Relaxed structures: YSc4N5

Biaxial strain was applied to YSc4N5 in the (110) plane. Positive strain is tensile. Indices refer to the conventional cell of the ordered crystal (I4/m). On the cubic axes of the simpler crystal in which Sc and Y aren't told apart, (110) is of the type {210}. The atoms and the rest of the lattice relaxed, so that the only stress is the imposed one.

YSc4N5 (I4/m), -2% biaxial strain in the (110) plane, relaxed in PBEsol:
{"group": "C2/m", "cell": {"a": 9.965, "b": 4.475, "c": 7.155, "beta": 134.09}, "sites": [["N", "2b", 0, 0.5, 0], ["N", "4i", 0.1039, 0, 0.4125], ["N", "4i", 0.1906, 0.5, 0.794], ["Sc", "4i", 0.1002, 0.5, 0.4027], ["Sc", "4i", 0.1973, 0, 0.796], ["Y", "2a", 0, 0, 0]]}

YSc4N5 (I4/m), -1% biaxial strain in the (110) plane, relaxed in PBEsol:
{"group": "C2/m", "cell": {"a": 10.067, "b": 4.521, "c": 7.173, "beta": 134.56}, "sites": [["N", "2b", 0, 0.5, 0], ["N", "4i", 0.1034, 0, 0.7943], ["N", "4i", 0.1912, 0.5, 0.5875], ["Sc", "4i", 0.0989, 0.5, 0.7963], ["Sc", "4i", 0.1975, 0, 0.5979], ["Y", "2a", 0, 0, 0]]}

YSc4N5 (I4/m), +1% biaxial strain in the (110) plane, relaxed in PBEsol:
{"group": "C2/m", "cell": {"a": 10.12, "b": 4.612, "c": 7.207, "beta": 134.56}, "sites": [["N", "2b", 0, 0.5, 0], ["N", "4i", 0.1032, 0, 0.7939], ["N", "4i", 0.1911, 0.5, 0.5876], ["Sc", "4i", 0.0983, 0.5, 0.7958], ["Sc", "4i", 0.1976, 0, 0.5985], ["Y", "2a", 0, 0, 0]]}

YSc4N5 (I4/m), +2% biaxial strain in the (110) plane, relaxed in PBEsol:
{"group": "C2/m", "cell": {"a": 10.074, "b": 4.658, "c": 7.221, "beta": 134.1}, "sites": [["N", "2b", 0, 0.5, 0], ["N", "4i", 0.1027, 0, 0.7931], ["N", "4i", 0.1912, 0.5, 0.5878], ["Sc", "4i", 0.0975, 0.5, 0.7949], ["Sc", "4i", 0.1976, 0, 0.5984], ["Y", "2a", 0, 0, 0]]}

YSc4N5 (I4/m), +2% biaxial strain in the (110) plane, other dimensions held, relaxed in PBEsol:
{"group": "C2/m", "cell": {"a": 10.169, "b": 4.658, "c": 7.263, "beta": 134.43}, "sites": [["N", "2b", 0, 0.5, 0], ["N", "4i", 0.1033, 0, 0.4122], ["N", "4i", 0.1906, 0.5, 0.7932], ["Sc", "4i", 0.0987, 0.5, 0.4013], ["Sc", "4i", 0.1973, 0, 0.7948], ["Y", "2a", 0, 0, 0]]}
